Relaxed structures: Pb3Sn2SeTe4

In Pb3Sn2SeTe4, every Sn atom was replaced by Zn or Ge. Each began in the structure of Pb3Sn2SeTe4, and the atoms and the lattice relaxed within its symmetry.

Pb3Ge2SeTe4 (R3m), held on the lattice of Pb3Sn2SeTe4, relaxed in PBEsol:
{"group": "R3m", "cell": {"a": 4.462, "c": 54.691}, "sites": [["Ge", "3a", 0, 0, 0.2947], ["Ge", "3a", 0, 0, 0.9005], ["Pb", "3a", 0, 0, 0.1014], ["Pb", "3a", 0, 0, 0.4994], ["Pb", "3a", 0, 0, 0.6949], ["Se", "3a", 0, 0, 0.8044], ["Te", "3a", 0, 0, 0.2071], ["Te", "3a", 0, 0, 0.4017], ["Te", "3a", 0, 0, 0.6012], ["Te", "3a", 0, 0, 0.9948]]}
